Relaxed structures: Hf4ZrS9Te

In Hf4ZrS9Te, every Hf atom was replaced by Nb or Sn. Each began in the structure of Hf4ZrS9Te, and the atoms and the lattice relaxed within its symmetry.

Hf4ZrS9Te (P3m1), relaxed in LDA (SIESTA):
{"group": "P3m1", "cell": {"a": 3.583, "c": 28.845}, "sites": [["Hf", "1a", 0, 0, 0.1877], ["Hf", "1a", 0, 0, 0.4084], ["Hf", "1a", 0, 0, 0.6036], ["Hf", "1a", 0, 0, 0.799], ["S", "1b", "1/3", "2/3", 0.0455], ["S", "1b", "1/3", "2/3", 0.458], ["S", "1b", "1/3", "2/3", 0.6534], ["S", "1b", "1/3", "2/3", 0.8488], ["S", "1c", "2/3", "1/3", 0.1405], ["S", "1c", "2/3", "1/3", 0.3582], ["S", "1c", "2/3", "1/3", 0.5538], ["S", "1c", "2/3", "1/3", 0.7492], ["S", "1c", "2/3", "1/3", 0.9437], ["Te", "1b", "1/3", "2/3", 0.2558], ["Zr", "1a", 0, 0, 0.9944]]}

Nb4ZrS9Te (P3m1), relaxed in rVV10 (our DFT code):
{"group": "P3m1", "cell": {"a": 3.506, "c": 30.016}, "sites": [["Nb", "1a", 0, 0, 0.1885], ["Nb", "1a", 0, 0, 0.4093], ["Nb", "1a", 0, 0, 0.6036], ["Nb", "1a", 0, 0, 0.798], ["S", "1b", "1/3", "2/3", 0.0463], ["S", "1b", "1/3", "2/3", 0.4594], ["S", "1b", "1/3", "2/3", 0.6537], ["S", "1b", "1/3", "2/3", 0.8482], ["S", "1c", "2/3", "1/3", 0.1404], ["S", "1c", "2/3", "1/3", 0.3589], ["S", "1c", "2/3", "1/3", 0.5534], ["S", "1c", "2/3", "1/3", 0.7478], ["S", "1c", "2/3", "1/3", 0.9429], ["Te", "1b", "1/3", "2/3", 0.2552], ["Zr", "1a", 0, 0, 0.9945]]}

Nb4ZrS9Te (P3m1), relaxed in HSE06+D3(BJ) (our DFT code):
{"group": "P3m1", "cell": {"a": 3.39, "c": 28.74}, "sites": [["Nb", "1a", 0, 0, 0.19], ["Nb", "1a", 0, 0, 0.408], ["Nb", "1a", 0, 0, 0.6029], ["Nb", "1a", 0, 0, 0.798], ["S", "1b", "1/3", "2/3", 0.0494], ["S", "1b", "1/3", "2/3", 0.4601], ["S", "1b", "1/3", "2/3", 0.655], ["S", "1b", "1/3", "2/3", 0.8501], ["S", "1c", "2/3", "1/3", 0.1397], ["S", "1c", "2/3", "1/3", 0.3557], ["S", "1c", "2/3", "1/3", 0.5507], ["S", "1c", "2/3", "1/3", 0.7458], ["S", "1c", "2/3", "1/3", 0.9415], ["Te", "1b", "1/3", "2/3", 0.2579], ["Zr", "1a", 0, 0, 0.9954]]}

Sn4ZrS9Te (P3m1), relaxed in rVV10 (our DFT code) (doubtful: two programs disagree under rVV10):
{"group": "P3m1", "cell": {"a": 3.757, "c": 29.922}, "sites": [["S", "1b", "1/3", "2/3", 0.0406], ["S", "1b", "1/3", "2/3", 0.4604], ["S", "1b", "1/3", "2/3", 0.6546], ["S", "1b", "1/3", "2/3", 0.8485], ["S", "1c", "2/3", "1/3", 0.1364], ["S", "1c", "2/3", "1/3", 0.3605], ["S", "1c", "2/3", "1/3", 0.5554], ["S", "1c", "2/3", "1/3", 0.7493], ["S", "1c", "2/3", "1/3", 0.9446], ["Sn", "1a", 0, 0, 0.1859], ["Sn", "1a", 0, 0, 0.4108], ["Sn", "1a", 0, 0, 0.605], ["Sn", "1a", 0, 0, 0.7989], ["Te", "1b", "1/3", "2/3", 0.2565], ["Zr", "1a", 0, 0, 0.9926]]}

Sn4ZrS9Te (P3m1), relaxed in BEEF-vdW (VASP):
{"group": "P3m1", "cell": {"a": 3.748, "c": 32.425}, "sites": [["S", "1b", "1/3", "2/3", 0.0385], ["S", "1b", "1/3", "2/3", 0.4529], ["S", "1b", "1/3", "2/3", 0.6493], ["S", "1b", "1/3", "2/3", 0.8458], ["S", "1c", "2/3", "1/3", 0.1425], ["S", "1c", "2/3", "1/3", 0.362], ["S", "1c", "2/3", "1/3", 0.5587], ["S", "1c", "2/3", "1/3", 0.7552], ["S", "1c", "2/3", "1/3", 0.9506], ["Sn", "1a", 0, 0, 0.1878], ["Sn", "1a", 0, 0, 0.4077], ["Sn", "1a", 0, 0, 0.604], ["Sn", "1a", 0, 0, 0.8005], ["Te", "1b", "1/3", "2/3", 0.2499], ["Zr", "1a", 0, 0, 0.9945]]}

Sn4ZrS9Te (P3m1), relaxed in HSE06+D3(BJ) (our DFT code):
{"group": "P3m1", "cell": {"a": 3.655, "c": 29.023}, "sites": [["S", "1b", "1/3", "2/3", 0.044], ["S", "1b", "1/3", "2/3", 0.4574], ["S", "1b", "1/3", "2/3", 0.6535], ["S", "1b", "1/3", "2/3", 0.8496], ["S", "1c", "2/3", "1/3", 0.1385], ["S", "1c", "2/3", "1/3", 0.3579], ["S", "1c", "2/3", "1/3", 0.5543], ["S", "1c", "2/3", "1/3", 0.7504], ["S", "1c", "2/3", "1/3", 0.9453], ["Sn", "1a", 0, 0, 0.1881], ["Sn", "1a", 0, 0, 0.408], ["Sn", "1a", 0, 0, 0.604], ["Sn", "1a", 0, 0, 0.8001], ["Te", "1b", "1/3", "2/3", 0.2542], ["Zr", "1a", 0, 0, 0.9946]]}

Sn4ZrS9Te (P3m1), relaxed in LDA (SIESTA):
{"group": "P3m1", "cell": {"a": 3.676, "c": 28.687}, "sites": [["S", "1b", "1/3", "2/3", 0.0425], ["S", "1b", "1/3", "2/3", 0.4629], ["S", "1b", "1/3", "2/3", 0.6567], ["S", "1b", "1/3", "2/3", 0.8498], ["S", "1c", "2/3", "1/3", 0.1348], ["S", "1c", "2/3", "1/3", 0.359], ["S", "1c", "2/3", "1/3", 0.5534], ["S", "1c", "2/3", "1/3", 0.7465], ["S", "1c", "2/3", "1/3", 0.9431], ["Sn", "1a", 0, 0, 0.1862], ["Sn", "1a", 0, 0, 0.4114], ["Sn", "1a", 0, 0, 0.6051], ["Sn", "1a", 0, 0, 0.7982], ["Te", "1b", "1/3", "2/3", 0.2577], ["Zr", "1a", 0, 0, 0.9927]]}
